Relaxed structures: Sb4S4BrI3

A uniaxial stress strained Sb4S4BrI3 along [001]. Positive strain is tensile. Indices refer to the conventional cell of the ordered crystal (Pm). The atoms and the rest of the lattice relaxed, so that the only stress is the imposed one.

Sb4S4BrI3 (Pm), -0.5% uniaxial strain along [001], relaxed in PBE+D3(BJ) (VASP):
{"group": "Pm", "cell": {"a": 8.397, "b": 4.031, "c": 9.967, "beta": 90.45}, "sites": [["Br", "1b", 0.9901, 0.5, 0.6794], ["I", "1a", 0.0115, 0, 0.3317], ["I", "1a", 0.5104, 0, 0.1696], ["I", "1b", 0.4894, 0.5, 0.8325], ["S", "1a", 0.3436, 0, 0.5518], ["S", "1a", 0.8388, 0, 0.9473], ["S", "1b", 0.1577, 0.5, 0.0429], ["S", "1b", 0.6601, 0.5, 0.4523], ["Sb", "1a", 0.1206, 0, 0.8671], ["Sb", "1a", 0.6291, 0, 0.627], ["Sb", "1b", 0.3743, 0.5, 0.3764], ["Sb", "1b", 0.8744, 0.5, 0.122]]}

Sb4S4BrI3 (Pm), +0.5% uniaxial strain along [001], relaxed in PBE+D3(BJ) (VASP):
{"group": "Pm", "cell": {"a": 8.378, "b": 4.021, "c": 10.068, "beta": 90.49}, "sites": [["Br", "1b", 0.9885, 0.5, 0.6811], ["I", "1a", 0.0129, 0, 0.3295], ["I", "1a", 0.5117, 0, 0.1712], ["I", "1b", 0.488, 0.5, 0.8311], ["S", "1a", 0.3428, 0, 0.5508], ["S", "1a", 0.8378, 0, 0.9481], ["S", "1b", 0.1585, 0.5, 0.0418], ["S", "1b", 0.6614, 0.5, 0.4538], ["Sb", "1a", 0.1198, 0, 0.8675], ["Sb", "1a", 0.6285, 0, 0.6271], ["Sb", "1b", 0.3753, 0.5, 0.3769], ["Sb", "1b", 0.8749, 0.5, 0.1212]]}

Sb4S4BrI3 (Pm), +1% uniaxial strain along [001], relaxed in PBE+D3(BJ) (VASP):
{"group": "Pm", "cell": {"a": 8.368, "b": 4.017, "c": 10.118, "beta": 90.51}, "sites": [["Br", "1b", 0.9878, 0.5, 0.6819], ["I", "1a", 0.0136, 0, 0.3284], ["I", "1a", 0.5123, 0, 0.172], ["I", "1b", 0.4873, 0.5, 0.8304], ["S", "1a", 0.3424, 0, 0.5503], ["S", "1a", 0.8372, 0, 0.9484], ["S", "1b", 0.1589, 0.5, 0.0412], ["S", "1b", 0.662, 0.5, 0.4545], ["Sb", "1a", 0.1194, 0, 0.8677], ["Sb", "1a", 0.6282, 0, 0.627], ["Sb", "1b", 0.3758, 0.5, 0.3772], ["Sb", "1b", 0.8752, 0.5, 0.1209]]}

Sb4S4BrI3 (Pm), +1% uniaxial strain along [001], other dimensions held, relaxed in PBE+D3(BJ) (VASP):
{"group": "Pm", "cell": {"a": 8.394, "b": 4.027, "c": 10.118, "beta": 90.5}, "sites": [["Br", "1b", 0.9877, 0.5, 0.6822], ["I", "1a", 0.0137, 0, 0.3283], ["I", "1a", 0.5124, 0, 0.1721], ["I", "1b", 0.4873, 0.5, 0.8303], ["S", "1a", 0.3427, 0, 0.5499], ["S", "1a", 0.8376, 0, 0.9488], ["S", "1b", 0.1585, 0.5, 0.0409], ["S", "1b", 0.6616, 0.5, 0.4548], ["Sb", "1a", 0.1186, 0, 0.8676], ["Sb", "1a", 0.6272, 0, 0.6271], ["Sb", "1b", 0.3767, 0.5, 0.377], ["Sb", "1b", 0.876, 0.5, 0.121]]}
